Computed properties of SrRu2S6 (P-31m)

SrRu2S6 was modelled from SrRu2O6 (P-31m) by replacing O by S.

Method
We optimised the atoms and lattice with plane-wave r2SCAN in VASP, keeping the symmetry. We then ran the hybrid HSE06 (VASP) and the hybrid r2SCANh (VASP) on the result. For comparison we relaxed it with PBEsol (VASP).

Computing times, on virtual CPUs of a shared Intel Xeon server
Method | k-points | One run
r2SCAN (VASP) | 6×6×5 | not given
PBEsol (VASP) | 6×6×5 | not given
r2SCANh (VASP) | 3×3×3 | not given
HSE06 (VASP) | 3×3×3 | not given
PBEsol+DMFT (w2dynamics) | 8×6×6 | 5.5 min on 8 CPUs
One run is the wall time to compute the 9-atom cell from scratch, at fixed geometry with those k-points, plus any analysis of its bands, orbitals and charges, which differs between methods. DMFT's k-points and times are for primitive cells, which can have fewer atoms, and one run covers its bands and all the iterations of its loop.

The cell's proportions changed by 42% as it relaxed. The r2SCANh k-mesh misses a band edge, which was reached by a step of 0.49 eV along the r2SCAN bands. The formation energy's elemental references include the S8 molecule. Optical values are for the mean permittivity over polarisations, from direct transitions, broadened by 0.1 eV or more, and lack excitons, local fields and phonons. They have a k-mesh of their own (8×8×8), which can leave them a few per cent off. For HSE06 and r2SCANh they come from the transitions of r2SCAN, all moved by the difference between the direct gaps, which can jump by a few tenths of an eV where that gap changes its k-point or its bands. The onset of absorption is not the band gap. In tests on known crystals, it was typically 23% too low in PBEsol and 8% too low in r2SCAN, but 9% too high with the hybrid HSE06. r2SCANh is a global hybrid on r2SCAN.

Structure
The crystal is trigonal (P-31m). Its primitive cell in POSCAR format:
SrRu2S6
1.0
6.6216 0 0
-3.3108 5.7345 0
0 0 4.5142
S Sr Ru
6 1 2
Direct
0.4055 0 0.2119
0.5945 0 0.7881
0 0.4055 0.2119
0 0.5945 0.7881
0.5945 0.5945 0.2119
0.4055 0.4055 0.7881
0 0 0
0.3333 0.6667 0.5
0.6667 0.3333 0.5

Sr has 6 S at 2.85 Å; Ru has 6 S at 2.40 Å.

Properties
Property | r2SCAN | HSE06 | PBEsol | r2SCANh
Band gap (eV) | 0.03 | 0.62 | 0.00 | 0.45
Formation energy (eV/atom) | −0.652 | n/a | −0.610 | n/a
Volume per atom (Å³) | 19.05 | n/a | 18.48 | n/a
Onset of strong absorption (10 per μm), in eV | 1.04 | 1.36 | n/a | 1.19
Reflectance at 589 nm (%) | 41.0 | 35.5 | 42.2 | 38.0
Refractive index at 589 nm | 3.62 | 3.62 | 3.45 | 3.90

Dynamical mean-field theory (PBEsol+DMFT in w2dynamics; U = 4.8 eV and J = 0.62 eV on Ru d; a static U of 3 eV on S p) describes the paramagnet at 600 K. Such results depend on U and J, and some true Mott insulators stay metals. The paramagnet is a semimetal, or has a gap too narrow to survive at this temperature. It has no large unscreened d moment.

Stability
At 0 K, PBEsol finds it unstable, with imaginary vibration at the zone centre (down to 97i cm⁻¹).